Relaxed structures: MgGd3O

In MgGd3O, every Mg atom was replaced by Zn or Cd. Each began in the structure of MgGd3O, and the atoms and the lattice relaxed within its symmetry.

MgGd3O (R-3m), spin-polarized, relaxed in PBEsol:
{"group": "R-3m", "cell": {"a": 6.802, "c": 8.366}, "sites": [["Gd", "9e", 0, 0.5, 0], ["Mg", "3a", 0, 0, 0], ["O", "3b", 0, 0, 0.5]]}

MgGd3O (R-3m), spin-polarized, relaxed in r2SCAN:
{"group": "R-3m", "cell": {"a": 6.877, "c": 8.527}, "sites": [["Gd", "9e", 0, 0.5, 0], ["Mg", "3a", 0, 0, 0], ["O", "3b", 0, 0, 0.5]]}

MgGd3O (R-3m), spin-polarized, relaxed in HSE06:
{"group": "R-3m", "cell": {"a": 6.902, "c": 8.544}, "sites": [["Gd", "9e", 0, 0.5, 0], ["Mg", "3a", 0, 0, 0], ["O", "3b", 0, 0, 0.5]]}

ZnGd3O (R-3m), spin-polarized, unstable to distortion according to a learned potential, relaxed in r2SCAN:
{"group": "R-3m", "cell": {"a": 6.709, "c": 8.35}, "sites": [["Gd", "9e", 0, 0.5, 0], ["O", "3b", 0, 0, 0.5], ["Zn", "3a", 0, 0, 0]]}

ZnGd3O (R-3m), spin-polarized, unstable to distortion according to a learned potential, relaxed in HSE06:
{"group": "R-3m", "cell": {"a": 6.751, "c": 8.374}, "sites": [["Gd", "9e", 0, 0.5, 0], ["O", "3b", 0, 0, 0.5], ["Zn", "3a", 0, 0, 0]]}

CdGd3O (R-3m), spin-polarized, relaxed in r2SCAN:
{"group": "R-3m", "cell": {"a": 6.808, "c": 8.458}, "sites": [["Cd", "3a", 0, 0, 0], ["Gd", "9e", 0, 0.5, 0], ["O", "3b", 0, 0, 0.5]]}

CdGd3O (R-3m), spin-polarized, relaxed in HSE06:
{"group": "R-3m", "cell": {"a": 6.841, "c": 8.473}, "sites": [["Cd", "3a", 0, 0, 0], ["Gd", "9e", 0, 0.5, 0], ["O", "3b", 0, 0, 0.5]]}

ZnGd3O (R-3m), held on the lattice of MgGd3O, spin-polarized, relaxed in PBEsol:
{"group": "R-3m", "cell": {"a": 6.802, "c": 8.366}, "sites": [["Gd", "9e", 0, 0.5, 0], ["O", "3b", 0, 0, 0.5], ["Zn", "3a", 0, 0, 0]]}

ZnGd3O (R-3m), held on the lattice of MgGd3O, spin-polarized, relaxed in r2SCAN:
{"group": "R-3m", "cell": {"a": 6.877, "c": 8.528}, "sites": [["Gd", "9e", 0, 0.5, 0], ["O", "3b", 0, 0, 0.5], ["Zn", "3a", 0, 0, 0]]}

ZnGd3O (R-3m), held on the lattice of MgGd3O, spin-polarized, relaxed in HSE06:
{"group": "R-3m", "cell": {"a": 6.903, "c": 8.545}, "sites": [["Gd", "9e", 0, 0.5, 0], ["O", "3b", 0, 0, 0.5], ["Zn", "3a", 0, 0, 0]]}
